Relaxed structures: SnTe

In SnTe, a fraction x of the Te atoms was replaced by Se. Every composition used one cell of 8 atoms with 4 of these sites, and the atoms and the lattice relaxed.

Sn4Te3Se (Pm-3m), unstable to distortion according to a learned potential, relaxed in PBE:
{"group": "Pm-3m", "cell": {"a": 6.327}, "sites": [["Se", "1b", 0.5, 0.5, 0.5], ["Sn", "1a", 0, 0, 0], ["Sn", "3c", 0, 0.5, 0.5], ["Te", "3d", 0, 0, 0.5]]}

Sn2TeSe (P4/mmm), relaxed in PBE:
{"group": "P4/mmm", "cell": {"a": 4.411, "c": 6.248}, "sites": [["Se", "1b", 0, 0, 0.5], ["Sn", "1a", 0, 0, 0], ["Sn", "1d", 0.5, 0.5, 0.5], ["Te", "1c", 0.5, 0.5, 0]]}

Sn4TeSe3 (Pm-3m), unstable to distortion according to a learned potential, relaxed in PBE:
{"group": "Pm-3m", "cell": {"a": 6.15}, "sites": [["Se", "3c", 0, 0.5, 0.5], ["Sn", "1b", 0.5, 0.5, 0.5], ["Sn", "3d", 0, 0, 0.5], ["Te", "1a", 0, 0, 0]]}
